Relaxed structures: K2UO4

The amount of V in K2UO4 was varied, by putting it in place of one U atom in cells of 63 and 35 atoms. In each cell the atoms and the lattice relaxed.

K2UO4 (I4/mmm), relaxed in LDA+U:
{"group": "I4/mmm", "cell": {"a": 4.306, "c": 12.807}, "sites": [["K", "4e", 0, 0, 0.3503], ["O", "4c", 0, 0.5, 0], ["O", "4e", 0, 0, 0.1495], ["U", "2a", 0, 0, 0]]}

V substituting for U in K2UO4 (I4/mmm), 11.1% V, spin-polarized, relaxed in PBEsol:
63
Lattice="6.5175 -6.4909 6.4911 -6.5175 6.5123 6.5126 -6.5175 -6.4909 6.4911" pbc="T T T"
O 0.001 -2.099 4.239
U 0.001 -4.32 4.325
O -1.914 0.044 4.272
O -1.926 -4.335 4.353
O 1.929 -4.335 4.353
K -2.044 -6.482 6.488
K 2.047 -6.482 6.488
O 0.001 -4.297 6.471
U -6.516 -2.18 6.509
O -4.601 -2.206 6.522
K -1.963 -2.16 6.479
K 1.966 -2.16 6.479
O 0.001 -0.025 6.453
U -6.516 2.11 6.503
O -4.57 2.064 6.51
O -6.516 -4.417 6.609
O -6.516 4.07 6.592
V -6.516 -6.158 6.812
O -1.945 0.031 8.542
K -8.415 4.4 8.534
K -4.617 4.4 8.534
O -1.927 -8.616 8.634
U 0.001 -8.644 8.649
O 1.929 -8.616 8.634
O -6.516 -6.359 8.553
O -1.926 -4.367 8.603
O 1.929 -4.367 8.603
U 0.001 -4.322 8.647
O 0.001 -2.191 8.639
O 0.001 -6.498 8.672
O -6.516 -2.127 8.657
K -8.489 0.035 8.676
K -4.543 0.035 8.676
O -6.516 2.08 8.728
K -8.526 -4.19 8.78
K -4.506 -4.19 8.78
U -6.516 -6.46 10.79
K -1.962 -6.49 10.809
K 1.965 -6.49 10.809
O -4.601 -6.447 10.764
O -6.516 -4.312 10.842
O 0.001 -4.33 10.779
O -8.447 -2.127 10.842
O -4.585 -2.127 10.842
O 0.001 -8.73 10.87
U -6.516 -2.118 10.851
O -6.516 0.014 10.876
K -1.8 -1.996 10.973
K 1.803 -1.996 10.973
O -11.462 -0.123 12.847
O -1.57 -0.123 12.847
O 0.001 -6.516 12.945
O -1.914 -8.697 13.013
O -1.945 -4.427 13.001
K -8.489 -4.293 13.004
K -4.543 -4.293 13.004
O -6.516 -2.093 12.984
O -4.57 -6.46 15.033
O -6.516 -4.241 15.049
U -6.516 -6.466 15.079
O -6.516 -6.377 17.039
K -8.415 -4.436 17.37
K -4.617 -4.436 17.37

V substituting for U in K2UO4 (I4/mmm), 11.1% V, spin-polarized, relaxed in r2SCAN:
63
Lattice="6.5319 -6.5253 6.5254 -6.5319 6.5511 6.5512 -6.5319 -6.5253 6.5254" pbc="T T T"
U 0.002 -4.342 4.347
O 0.001 -2.099 4.272
O -1.909 0.046 4.302
O -1.923 -4.352 4.373
O 1.926 -4.352 4.373
K -2.052 -6.517 6.521
K 2.055 -6.517 6.521
O 0.002 -4.327 6.5
U -6.53 -2.184 6.547
K -1.964 -2.169 6.512
K 1.967 -2.169 6.512
O 0.002 -0.012 6.5
O -4.584 2.078 6.545
O -6.53 -4.443 6.645
O -4.62 -2.21 6.559
O -6.53 4.08 6.614
V -6.53 -6.18 6.858
O -6.53 -6.392 8.595
O -1.923 -4.388 8.65
O 1.926 -4.388 8.65
O -1.945 0.032 8.59
K -8.432 4.425 8.588
K -4.629 4.425 8.588
O -1.923 -8.665 8.686
U 0.001 -8.691 8.696
O 1.926 -8.665 8.686
O 0.001 -6.537 8.713
U 0.001 -4.347 8.691
O 0.002 -2.205 8.677
O -6.53 -2.14 8.702
K -8.503 0.037 8.727
K -4.558 0.037 8.727
K -8.54 -4.216 8.822
K -4.52 -4.216 8.822
O -6.53 2.111 8.783
O -4.62 -6.479 10.827
O 0.001 -4.36 10.833
O 0.001 -8.767 10.939
U -6.53 -6.491 10.854
K -1.964 -6.526 10.868
K 1.967 -6.526 10.868
O -6.53 -4.336 10.898
O -8.457 -2.136 10.902
U -6.53 -2.126 10.912
O -4.603 -2.136 10.902
O -6.53 0.015 10.929
K -1.809 -2.011 11.026
K 1.812 -2.011 11.026
O -11.498 -0.115 12.923
O -1.562 -0.115 12.923
O 0.001 -6.538 13.026
O -1.909 -8.736 13.084
O -1.945 -4.447 13.07
U 0.001 -4.401 13.063
K -8.503 -4.311 13.075
K -4.558 -4.311 13.075
O -6.53 -2.108 13.053
O -4.584 -6.493 15.116
O -6.53 -4.255 15.149
U -6.53 -6.5 15.162
O -6.53 -6.424 17.118
K -8.432 -4.45 17.463
K -4.629 -4.45 17.463

V substituting for U in K2UO4 (I4/mmm), 20% V, spin-polarized, relaxed in PBEsol:
35
Lattice="6.4205 -6.558 -2.1482 -6.4205 -2.2331 6.5859 -6.4205 2.2331 -6.5859" pbc="T T T"
K -1.87 -2.232 -6.69
O -0.013 -4.523 -6.576
V -6.433 1.825 -6.165
O -0.013 -2.249 -4.534
O -1.921 -4.378 -4.311
O 1.896 -4.378 -4.311
U -0.013 -4.339 -4.301
K -4.469 -0.111 -4.271
K -4.662 -4.521 -4.158
O -4.909 -6.427 -2.258
O 4.884 -6.427 -2.258
U -6.433 -2.071 -2.166
O -8.384 -2.002 -2.159
O -4.482 -2.002 -2.159
O -0.013 -4.267 -2.108
O -6.433 -4.018 -2.079
K -1.851 -2.037 -2.077
O -6.433 0.072 -2.122
K -4.576 -4.465 -0.104
O -0.013 -6.543 0.028
O -1.924 -4.374 0.012
U -0.013 -4.414 0.047
O 1.898 -4.374 0.012
O -6.433 -2.064 0.033
K -8.48 -0.013 0.034
K -4.387 -0.013 0.034
O -0.013 -2.139 0.158
O -8.375 -2.198 2.055
U -6.433 -2.207 2.102
O -4.492 -2.198 2.055
O -0.013 -4.379 2.176
K -1.977 -2.344 2.315
K -1.784 -6.755 2.428
O -6.433 -2.314 4.047
K -4.595 -4.27 4.509

V substituting for U in K2UO4 (I4/mmm), 20% V, spin-polarized, relaxed in LDA+U (doubtful: this method may have relaxed the cell to another structure than the given one):
35
Lattice="6.4007 -6.3042 -2.0992 -6.4007 -2.1046 6.3072 -6.4007 2.1046 -6.3072" pbc="T T T"
O -0.013 -4.231 -6.503
K -1.934 -2.225 -6.396
V -6.413 2.039 -6.227
O -1.918 -4.248 -4.307
U -0.013 -4.231 -4.281
O 1.892 -4.248 -4.307
K -4.481 0.05 -4.278
O -6.413 -2.071 -4.195
O -0.013 -2.119 -4.222
K -4.505 -4.304 -4.057
O -4.637 -6.216 -2.18
O 4.612 -6.216 -2.18
O -6.413 -4.344 -2.062
O -0.013 -4.184 -2.127
U -6.413 -2.204 -2.056
O -6.413 -0.045 -2.09
O -8.327 -2.196 -2.046
O -4.5 -2.196 -2.046
K -1.934 -1.96 -1.992
K -4.492 -4.33 -0.088
O -0.013 -6.251 0.027
O -1.92 -4.085 -0.02
U -0.013 -4.112 -0.008
O 1.895 -4.085 -0.02
O -0.013 -1.894 0.005
K -8.388 -0.003 0.011
K -4.439 -0.003 0.011
O -6.413 -2.092 0.073
K -1.945 -2.055 2.029
O -8.329 -2.068 2.215
U -6.413 -2.08 2.217
O -4.498 -2.068 2.215
K -1.922 -6.408 2.25
K -4.492 -4.065 4.315
O -6.413 -2.109 4.351

V substituting for U in K2UO4 (I4/mmm), 20% V, spin-polarized, relaxed in r2SCAN:
35
Lattice="6.439 -6.5928 -2.1576 -6.439 -2.2459 6.6177 -6.439 2.2459 -6.6177" pbc="T T T"
K -1.874 -2.243 -6.724
O -0.013 -4.544 -6.618
V -6.452 1.834 -6.197
O -0.013 -2.268 -4.543
O -1.917 -4.402 -4.332
U -0.013 -4.364 -4.319
O 1.892 -4.402 -4.332
K -4.487 -0.104 -4.297
K -4.672 -4.53 -4.179
O -4.93 -6.465 -2.271
O 4.905 -6.465 -2.271
U -6.452 -2.084 -2.172
O -8.403 -2.017 -2.164
O -4.501 -2.017 -2.164
K -2.07 -6.597 -2.129
K 2.045 -6.597 -2.129
O -0.013 -4.296 -2.113
O -6.452 -4.026 -2.094
K -1.858 -2.053 -2.088
O -6.452 0.069 -2.131
K -4.591 -4.489 -0.106
O -0.013 -6.585 0.03
O -1.921 -4.401 0.016
U -0.013 -4.439 0.049
O 1.895 -4.401 0.016
O -6.452 -2.087 0.056
O -0.013 -2.14 0.155
O -8.394 -2.22 2.071
U -6.452 -2.219 2.117
O -4.509 -2.22 2.071
O -0.013 -4.398 2.179
K -1.977 -2.35 2.321
K -1.792 -6.776 2.438
O -6.452 -2.316 4.057
K -4.607 -4.299 4.53
